Crystal record: HfVSnS6 (P3m1)

The starting structure is that of SnS2 (P-3m1), with 1/3 of the Sn replaced by V and 1/3 of the Sn replaced by Hf in one ordered arrangement.

Method
We optimised the atoms and lattice with plane-wave rev-vdW-DF2 in VASP, keeping the symmetry.

Computing times, on virtual CPUs of a shared AMD EPYC server
Method | k-points | One run
rev-vdW-DF2 (VASP) | 8×8×2 | 7.6 min on 16 CPUs
mTASK (VASP) | 8×8×2 | 33 min on 2 CPUs
r2SCAN+D3(BJ) (VASP) | 8×8×2 | 43 min on 2 CPUs
HSE06+D3(BJ) (VASP) | 5×5×1 | 12 min on 16 CPUs
One run is the wall time to compute the 9-atom cell from scratch, at fixed geometry with those k-points, plus any analysis of its bands, orbitals and charges, which differs between methods.

A machine-learned potential finds that this structure, once disturbed, distorts and gains at least 9 meV per atom. The formation energy's elemental references include the S8 molecule. The spins were started parallel.

Structure
The crystal is trigonal (P3m1). Its primitive cell in POSCAR format:
HfVSnS6
1.0
3.5396 0 0
-1.7698 3.0653 0
0 0 17.232
S V Sn Hf
6 1 1 1
Direct
0.3333 0.6667 0.0753
0.6667 0.3333 0.2387
0.3333 0.6667 0.4166
0.6667 0.3333 0.5868
0.3333 0.6667 0.7594
0.6667 0.3333 0.9232
0 0 0.9992
0 0 0.3277
0 0 0.6731

Hf has 6 S at 2.53 Å; V has 6 S at 2.43 Å; Sn has 6 S at 2.55 Å.

Properties
Method | Formation energy (eV/atom) | Spin moment per atom (μB) | Volume per atom (Å³)
rev-vdW-DF2 | −1.021 | 0.11 | 20.77

It has no band gap in rev-vdW-DF2.